Relaxed structures: ScTlGeBr6

Films of ScTlGeBr6 with (11-20) faces were cut to different thicknesses. Each has the bulk's composition, and bare surfaces. Indices refer to the conventional cell of the ordered crystal (P312). The in-plane lattice was held at the bulk's, and all atoms relaxed.

ScTlGeBr6 (P312), relaxed in HSE06:
{"group": "P312", "cell": {"a": 7.106, "c": 7.335}, "sites": [["Br", "6l", 0.0157, 0.3772, 0.2895], ["Ge", "1f", "2/3", "1/3", 0.5], ["Sc", "1d", "1/3", "2/3", 0.5], ["Tl", "1a", 0, 0, 0]]}

The (11-20) surface of ScTlGeBr6 (P312), 3.5 Å film, relaxed in HSE06:
9
Lattice="7.3446 0 0 0 12.3053 0 0 0 15.7387" pbc="T T F"
Br 4.688 0.5 6.207
Br 1.972 3.52 6.766
Br 2.026 8.544 7.037
Sc 3.672 2.03 7.869
Tl 0 5.798 7.869
Ge 3.672 10.112 7.869
Br 5.319 8.544 8.702
Br 5.373 3.52 8.973
Br 2.656 0.5 9.531

The (11-20) surface of ScTlGeBr6 (P312), 3.5 Å film, relaxed in PBEsol:
9
Lattice="7.0087 0 0 0 12.1418 0 0 0 15.7387" pbc="T T F"
Br 4.397 0.308 6.217
Br 1.76 3.407 6.886
Br 1.832 8.504 7.011
Sc 3.504 1.944 7.869
Tl 0 6.008 7.869
Ge 3.504 10.108 7.869
Br 5.177 8.504 8.728
Br 5.249 3.407 8.853
Br 2.611 0.308 9.522

The (11-20) surface of ScTlGeBr6 (P312), 3.5 Å film, relaxed in r2SCAN:
9
Lattice="7.1595 0 0 0 12.2718 0 0 0 15.7387" pbc="T T F"
Br 4.639 0.485 6.231
Br 1.895 3.507 6.737
Br 1.947 8.521 7.005
Sc 3.58 2.019 7.869
Tl 0 5.817 7.869
Ge 3.58 10.09 7.869
Br 5.212 8.521 8.733
Br 5.264 3.507 9.002
Br 2.521 0.485 9.507

The (11-20) surface of ScTlGeBr6 (P312), 7.0 Å film, relaxed in HSE06:
18
Lattice="7.3446 0 0 0 12.3053 0 0 0 19.2437" pbc="T T F"
Br 1.608 3.443 6.514
Br 1.908 8.376 7.219
Br 1.552 12.088 7.401
Br 5.044 0.879 7.746
Ge 3.419 10.24 7.694
Sc 2.818 2.027 8.155
Br 5.661 8.24 8.817
Tl 0.721 5.828 8.863
Br 4.208 4.252 8.999
Br 3.137 10.405 10.244
Br 1.684 2.088 10.427
Tl 6.624 11.98 10.381
Sc 4.527 8.179 11.089
Ge 3.926 4.087 11.55
Br 2.3 7.031 11.498
Br 5.793 5.935 11.843
Br 5.437 2.224 12.024
Br 5.737 9.596 12.73

The (11-20) surface of ScTlGeBr6 (P312), 7.0 Å film, relaxed in PBEsol:
18
Lattice="7.0087 0 0 0 12.1418 0 0 0 19.2437" pbc="T T F"
Br 1.355 3.343 6.482
Br 2.02 8.142 7.362
Br 1.362 11.871 7.562
Br 4.804 0.856 7.808
Ge 3.375 10.133 7.849
Sc 2.573 2.006 8.157
Br 3.956 4.262 8.858
Tl 0.705 5.671 8.869
Br 5.615 8.354 8.859
Br 1.394 2.283 10.385
Br 3.053 10.333 10.386
Tl 6.304 11.742 10.374
Sc 4.436 8.077 11.086
Ge 3.634 4.062 11.395
Br 2.204 6.927 11.436
Br 5.647 5.8 11.682
Br 4.989 2.071 11.882
Br 5.654 9.414 12.762

The (11-20) surface of ScTlGeBr6 (P312), 7.0 Å film, relaxed in r2SCAN:
18
Lattice="7.1595 0 0 0 12.2718 0 0 0 19.2437" pbc="T T F"
Br 1.515 3.417 6.419
Br 2.022 8.257 7.349
Br 1.488 12.006 7.396
Ge 3.411 10.214 7.731
Br 4.969 0.965 7.754
Sc 2.694 2.038 8.104
Br 5.728 8.318 8.934
Br 4.021 4.329 8.964
Tl 0.667 5.681 8.965
Br 1.432 2.182 10.31
Br 3.138 10.465 10.28
Tl 6.492 11.816 10.279
Sc 4.465 8.174 11.14
Ge 3.749 4.078 11.513
Br 2.191 7.101 11.489
Br 5.671 5.87 11.848
Br 5.138 2.121 11.895
Br 5.645 9.553 12.825

The (11-20) surface of ScTlGeBr6 (P312), 10.5 Å film, relaxed in HSE06:
27
Lattice="7.3446 0 0 0 12.3053 0 0 0 22.7487" pbc="T T F"
Br 2.816 3.533 6.153
Br 1.958 8.533 6.653
Br 2.067 0.049 7.081
Tl 0.776 5.694 7.509
Ge 3.451 10.15 7.82
Sc 3.534 2.023 8.055
Br 5.397 0.352 8.546
Br 5.102 3.97 9.005
Br 5.202 8.289 9.288
Br 1.9 2.434 9.999
Br 2.186 10.081 10.101
Br 2.098 6.277 10.422
Tl 0 0.08 11.374
Ge 3.672 4.283 11.374
Sc 3.672 8.223 11.374
Br 5.246 6.277 12.327
Br 5.158 10.081 12.648
Br 5.444 2.434 12.75
Br 2.143 8.289 13.46
Br 2.242 3.97 13.744
Br 1.947 0.352 14.202
Sc 3.811 2.023 14.694
Ge 3.894 10.15 14.929
Tl 6.569 5.694 15.239
Br 5.278 0.049 15.667
Br 5.386 8.533 16.096
Br 4.528 3.533 16.595

The (11-20) surface of ScTlGeBr6 (P312), 10.5 Å film, relaxed in PBEsol:
27
Lattice="7.0087 0 0 0 12.1418 0 0 0 22.7487" pbc="T T F"
Br 2.717 3.537 6.236
Br 1.916 8.327 6.738
Br 1.935 0.065 7.122
Tl 0.713 5.607 7.589
Ge 3.36 10.016 7.892
Sc 3.383 1.99 8.106
Br 5.2 0.275 8.636
Br 4.983 3.89 9.078
Br 5.041 8.204 9.297
Br 1.754 2.44 10.022
Br 2.042 9.983 10.125
Br 1.931 6.22 10.433
Tl 0 0.096 11.374
Ge 3.504 4.223 11.374
Sc 3.504 8.132 11.374
Br 5.077 6.22 12.315
Br 4.967 9.983 12.624
Br 5.254 2.44 12.727
Br 1.967 8.204 13.451
Br 2.026 3.89 13.671
Br 1.809 0.275 14.113
Sc 3.625 1.99 14.643
Ge 3.649 10.016 14.856
Tl 6.295 5.607 15.16
Br 5.073 0.065 15.627
Br 5.092 8.327 16.011
Br 4.292 3.537 16.513

The (11-20) surface of ScTlGeBr6 (P312), 10.5 Å film, relaxed in r2SCAN:
27
Lattice="7.1595 0 0 0 12.2718 0 0 0 22.7487" pbc="T T F"
Br 2.708 3.543 6.182
Br 1.851 8.475 6.712
Br 1.974 0.038 7.09
Tl 0.624 5.645 7.572
Ge 3.36 10.105 7.81
Sc 3.425 2.023 8.075
Br 5.29 0.358 8.604
Br 5.016 3.985 9.02
Br 5.14 8.247 9.299
Br 1.779 2.454 10.002
Br 2.12 10.075 10.099
Br 2 6.262 10.408
Tl 0 0.066 11.374
Ge 3.58 4.293 11.374
Sc 3.58 8.204 11.374
Br 5.16 6.262 12.341
Br 5.38 2.454 12.747
Br 5.039 10.075 12.65
Br 2.019 8.247 13.45
Br 2.143 3.985 13.728
Br 1.869 0.358 14.144
Sc 3.735 2.023 14.674
Ge 3.799 10.105 14.938
Tl 6.536 5.645 15.176
Br 5.185 0.038 15.659
Br 5.309 8.475 16.037
Br 4.451 3.543 16.566

The (11-20) surface of ScTlGeBr6 (P312), 14.0 Å film, relaxed in HSE06:
36
Lattice="7.3446 0 0 0 12.3053 0 0 0 26.2537" pbc="T T F"
Br 2.8 3.679 6.365
Br 1.616 8.684 6.609
Br 1.974 0.081 7.077
Tl 0.525 5.924 7.732
Ge 3.306 10.165 7.652
Br 5.426 0.35 8.128
Sc 3.49 2.022 8.1
Br 5.145 8.041 9.005
Br 5.152 3.777 9.306
Br 2.316 10.122 10.036
Br 1.944 2.271 10.119
Br 2.049 6.311 10.477
Tl 6.947 0.103 10.978
Sc 3.816 8.151 11.189
Ge 3.695 4.152 11.541
Br 5.195 6.209 12.388
Br 5.371 9.915 12.36
Br 5.164 2.333 12.89
Br 2.181 8.486 13.364
Br 2.149 0.057 13.866
Br 1.974 3.762 13.893
Ge 3.65 10.304 14.713
Sc 3.528 1.999 15.065
Tl 0.397 6.255 15.276
Br 5.296 0.158 15.777
Br 5.4 8.424 16.134
Br 5.028 3.97 16.217
Br 2.192 9.929 16.948
Br 2.2 1.889 17.249
Br 1.919 6.503 18.125
Sc 3.854 8.174 18.154
Tl 6.819 12.077 18.522
Ge 4.039 4.012 18.602
Br 5.371 6.234 19.177
Br 5.729 2.532 19.644
Br 4.545 9.831 19.889

The (11-20) surface of ScTlGeBr6 (P312), 14.0 Å film, relaxed in PBEsol:
36
Lattice="7.0087 0 0 0 12.1418 0 0 0 26.2537" pbc="T T F"
Br 2.607 3.657 6.462
Br 1.65 8.468 6.766
Br 1.878 0.074 7.169
Tl 0.487 5.807 7.805
Ge 3.272 10.035 7.827
Sc 3.36 1.998 8.164
Br 5.247 0.277 8.312
Br 5.051 8.032 9.136
Br 5.041 3.749 9.285
Br 1.84 2.3 10.181
Br 2.209 10.023 10.172
Br 1.976 6.209 10.502
Tl 6.724 0.069 11.109
Sc 3.682 8.058 11.296
Ge 3.558 4.106 11.515
Br 5.073 6.143 12.453
Br 5.185 9.816 12.524
Br 5 2.244 12.856
Br 2.008 8.315 13.398
Br 1.824 3.745 13.73
Br 1.936 0.073 13.801
Ge 3.451 10.176 14.739
Sc 3.327 1.987 14.957
Tl 0.285 6.139 15.144
Br 5.033 0.139 15.752
Br 4.8 3.952 16.082
Br 5.168 8.371 16.073
Br 1.967 9.82 16.969
Br 1.958 1.961 17.117
Br 1.761 6.348 17.942
Sc 3.649 8.069 18.09
Ge 3.736 3.964 18.427
Tl 6.522 11.878 18.449
Br 5.131 6.145 19.084
Br 5.359 2.397 19.488
Br 4.401 9.727 19.792

The (11-20) surface of ScTlGeBr6 (P312), 14.0 Å film, relaxed in r2SCAN:
36
Lattice="7.1595 0 0 0 12.2718 0 0 0 26.2537" pbc="T T F"
Br 2.767 3.685 6.373
Br 1.486 8.659 6.738
Br 1.925 0.077 7.09
Ge 3.224 10.142 7.669
Tl 0.42 5.846 7.805
Sc 3.452 2.032 8.112
Br 5.372 0.345 8.165
Br 5.176 8.009 9.099
Br 5.119 3.789 9.324
Br 1.867 2.311 10.101
Br 2.337 10.157 10.1
Br 2.002 6.319 10.472
Tl 6.843 0.066 11.021
Sc 3.784 8.125 11.24
Ge 3.621 4.141 11.547
Br 5.121 6.17 12.479
Br 5.336 9.866 12.463
Br 5.062 2.299 12.865
Br 2.098 8.435 13.389
Br 2.038 0.035 13.775
Br 1.824 3.73 13.79
Ge 3.539 10.277 14.707
Sc 3.375 1.989 15.014
Tl 0.317 6.202 15.233
Br 5.158 0.184 15.781
Br 4.823 4.021 16.154
Br 5.293 8.447 16.153
Br 2.04 9.924 16.93
Br 1.983 1.873 17.155
Br 1.787 6.481 18.089
Sc 3.708 8.168 18.142
Tl 6.74 11.982 18.449
Ge 3.936 4.006 18.584
Br 5.234 6.213 19.164
Br 5.673 2.523 19.516
Br 4.392 9.821 19.88
